Computed properties of MgAu2SnSe3Te (Cm)

MgAu2SnSe3Te was derived from MgCu2SiSe3Te (Cm) by replacing Si by Sn, then replacing Cu by Au.

How was it computed?
We optimised the atoms and lattice with plane-wave r2SCAN in our DFT code, keeping the symmetry. For comparison we relaxed it with the hybrid HSE06 (our DFT code) and PBEsol (our DFT code).

Computing times, on virtual CPUs of a shared AMD EPYC server
Method | k-points | One run
r2SCAN (our DFT code) | 5×5×5 | 2 min on 1 CPU
PBEsol (our DFT code) | 5×5×5 | 79 s on 1 CPU
r2SCAN+SOC (our DFT code) | 5×5×5 | 2.5 min on 2 CPUs
mTASK (VASP) | 5×5×5 | not given
HSE06 (our DFT code) | 3×3×3 | 2.3 min on 1 CPU
sX-LDA (VASP) | 3×3×3 | not given
One run is the wall time to compute the 8-atom cell from scratch, at fixed geometry with those k-points, plus any analysis of its bands, orbitals and charges, which differs between methods. Semilocal runs correct the energies, forces and stresses of HSE06 (our DFT code) and sX-LDA (VASP) for a coarse k-mesh, and a single run's time leaves them out.

A machine-learned potential finds that this structure, once disturbed, distorts and gains at least 65 meV per atom. Spin-orbit coupling is left out of the properties listed below, though the crystal holds Te. The HSE06 k-mesh is coarse, which can put its gap about 0.05 eV off.

What does the calculation predict?
Property | r2SCAN | HSE06 | PBEsol
Band gap (eV) | 0.10 | 0.45 | 0.00
Formation energy (eV/atom) | −0.400 | −0.419 | −0.297
Volume per atom (Å³) | 28.38 | 28.52 | 27.53
Harmonic-mean electron mass (m_e) | n/a | 0.103 | n/a
Harmonic-mean hole mass (m_e) | n/a | 0.15 | n/a
Highest TO phonon at Γ (cm⁻¹) | 288 | n/a | 281

The r2SCAN gap is so narrow that the bands may be crossed or inverted.

What is known of its stability?
At 0 K, r2SCAN finds it unstable, with imaginary vibration at the zone centre (down to 45i cm⁻¹).

Where are the atoms?
The crystal is monoclinic (Cm). Its primitive cell in extended XYZ format, in Å:
8
Lattice="4.3438 -4.2654 -0.0234 4.3438 4.2654 -0.0234 -4.2923 0 6.1497" pbc="T T T"
Mg 2.657 0 2.839
Sn -1.993 0 3.039
Au -0.42 -2.132 5.968
Au -0.42 2.132 5.968
Se 4.6 0 4.541
Se 2.065 2.176 1.518
Se 2.065 -2.176 1.518
Te 0.331 0 4.556

Mg has 3 Se at 2.58 to 2.61 and 1 Te at 2.89 Å; Sn has 3 Se at 2.59 to 2.60 and 1 Te at 2.78 Å.